Computed properties of SrZn2GaSn (Imm2)

This crystal was built from SrAg2GaSn (Imm2) by replacing Ag by Zn.

How was it computed?
The geometry is from PBEsol (420 eV cutoff) under symmetry constraints. Values from the hybrid HSE06, the machine-learned potential PET-MAD-S 1.6 and r2SCAN follow a separate relaxation.

Computing times, on virtual CPUs of a shared AMD EPYC server
Method | k-points | One run
PBEsol | 10×10×10 | 58 s on 1 CPU
r2SCAN | 10×10×10 | 69 s on 1 CPU
HSE06 | 8×8×8 | 61 s on 6 CPUs
PET-MAD-S 1.6 | n/a | under 1 s on 1 CPU
One run is the wall time to compute the 5-atom cell from scratch, at fixed geometry with those k-points, plus any analysis of its bands, orbitals and charges, which differs between methods.

HSE06 tends to make a metal's bands too wide and its moments too large, so a GGA is often nearer to measurement. The density of states is a broadened average over interpolated bands, and can be 20% or more from the value at the Fermi level itself.

Where are the atoms?
Orthorhombic, Imm2 (No. 44), with a = 4.317 Å, b = 4.394 Å, c = 11.294 Å
Ga 2a (0, 0, 0.3967)
Sr 2a (0, 0, 0.0013)
Zn 2a (0, 0, 0.6142), 2b (0, 1/2, 0.2536)
Sn 2b (1/2, 0, 0.2492)

What does the calculation predict?
Formation energy (eV/atom): PBEsol gives −0.360, HSE06 gives −0.352, PET-MAD-S 1.6 gives −0.387, r2SCAN gives −0.380
Volume per atom (Å³): PBEsol gives 21.42, HSE06 gives 22.48, PET-MAD-S 1.6 gives 21.92, r2SCAN gives 21.98
Bulk modulus (GPa): PBEsol gives 56, r2SCAN gives 55
Density of states at E_F (states/eV per atom): PBEsol gives 0.24, HSE06 gives 0.20, r2SCAN gives 0.22
Shear modulus (GPa): PBEsol gives 33, r2SCAN gives 35
Debye temperature from elasticity (K): PBEsol gives 274, r2SCAN gives 280
Highest phonon at Γ (cm⁻¹): PBEsol gives 226, HSE06 gives 221, PET-MAD-S 1.6 gives 212, r2SCAN gives 221

It has no band gap in PBEsol. It has none in HSE06 either.

What is known of its stability?
At 0 K, PBEsol finds no imaginary vibration at the zone centre, though PET-MAD-S 1.6 finds it unstable against strain.